Relaxed structures: HfIrSn

Films of HfIrSn with (110) faces were cut to different thicknesses. Each has the bulk's composition, and bare surfaces. The in-plane lattice was held at the bulk's, and all atoms relaxed.

The (110) surface of HfIrSn (F-43m), 4.5 Å film, relaxed in r2SCAN:
6
Lattice="6.3319 0 0 0 4.4773 0 0 0 15.2274" pbc="T T F"
Sn 0.042 2.239 6.269
Ir 4.725 0 6.603
Hf 3.148 2.239 6.737
Hf 6.314 0 8.49
Ir 1.559 2.239 8.624
Sn 3.208 0 8.959

The (110) surface of HfIrSn (F-43m), 4.5 Å film, relaxed in PBEsol:
6
Lattice="6.2993 0 0 0 4.4542 0 0 0 15.2274" pbc="T T F"
Sn 0.042 2.227 6.276
Ir 4.695 0 6.6
Hf 3.138 2.227 6.739
Hf 6.287 0 8.489
Ir 1.545 2.227 8.627
Sn 3.191 0 8.952

The (110) surface of HfIrSn (F-43m), 6.7 Å film, relaxed in r2SCAN:
9
Lattice="6.3319 0 0 0 4.4773 0 0 0 17.4547" pbc="T T F"
Sn 0.017 2.239 6.327
Ir 4.763 0 6.617
Hf 3.2 2.239 6.636
Sn 3.096 0 8.727
Hf 6.236 0 8.727
Ir 1.618 2.239 8.727
Ir 4.763 0 10.837
Hf 3.2 2.239 10.819
Sn 0.017 2.239 11.128

The (110) surface of HfIrSn (F-43m), 6.7 Å film, relaxed in PBEsol:
9
Lattice="6.2993 0 0 0 4.4542 0 0 0 17.4547" pbc="T T F"
Sn 0.021 2.227 6.353
Ir 4.734 0 6.622
Hf 3.186 2.227 6.637
Sn 3.08 0 8.727
Hf 6.208 0 8.727
Ir 1.602 2.227 8.727
Ir 4.734 0 10.833
Hf 3.186 2.227 10.818
Sn 0.021 2.227 11.102

The (110) surface of HfIrSn (F-43m), 8.9 Å film, relaxed in r2SCAN:
12
Lattice="6.3319 0 0 0 4.4773 0 0 0 19.6821" pbc="T T F"
Sn 6.328 2.239 6.387
Ir 4.778 0 6.629
Hf 3.255 2.239 6.648
Hf 6.27 0 8.728
Ir 1.574 2.239 8.658
Sn 3.122 0 8.786
Sn 6.288 2.239 10.896
Ir 4.74 0 11.024
Hf 3.104 2.239 10.954
Hf 0.089 0 13.034
Ir 1.612 2.239 13.053
Sn 3.162 0 13.295

The (110) surface of HfIrSn (F-43m), 8.9 Å film, relaxed in PBEsol:
12
Lattice="6.2993 0 0 0 4.4542 0 0 0 19.6821" pbc="T T F"
Sn 6.298 2.227 6.41
Ir 4.748 0 6.64
Hf 3.237 2.227 6.655
Hf 6.241 0 8.733
Ir 1.566 2.227 8.664
Sn 3.108 0 8.793
Hf 3.091 2.227 10.949
Sn 6.258 2.227 10.889
Ir 4.716 0 11.018
Hf 0.087 0 13.028
Ir 1.598 2.227 13.042
Sn 3.148 0 13.272

The (110) surface of HfIrSn (F-43m), 11.1 Å film, relaxed in r2SCAN:
15
Lattice="6.3319 0 0 0 4.4773 0 0 0 21.9094" pbc="T T F"
Sn 6.33 2.239 6.398
Ir 4.788 0 6.605
Hf 3.268 2.239 6.655
Hf 6.277 0 8.724
Ir 1.579 2.239 8.654
Sn 3.125 0 8.783
Ir 4.728 0 10.955
Hf 3.125 2.239 10.955
Sn 6.313 2.239 10.955
Sn 3.125 0 13.126
Hf 6.277 0 13.186
Ir 1.579 2.239 13.256
Ir 4.788 0 15.305
Hf 3.268 2.239 15.255
Sn 6.33 2.239 15.511

The (110) surface of HfIrSn (F-43m), 11.1 Å film, relaxed in PBEsol:
15
Lattice="6.2993 0 0 0 4.4542 0 0 0 21.9094" pbc="T T F"
Sn 0.004 2.227 6.42
Ir 4.758 0 6.621
Hf 3.247 2.227 6.667
Hf 6.247 0 8.732
Ir 1.57 2.227 8.67
Sn 3.109 0 8.792
Ir 4.705 0 10.955
Hf 3.11 2.227 10.955
Sn 6.284 2.227 10.955
Sn 3.109 0 13.118
Hf 6.247 0 13.177
Ir 1.57 2.227 13.24
Hf 3.247 2.227 15.243
Ir 4.758 0 15.288
Sn 0.004 2.227 15.49
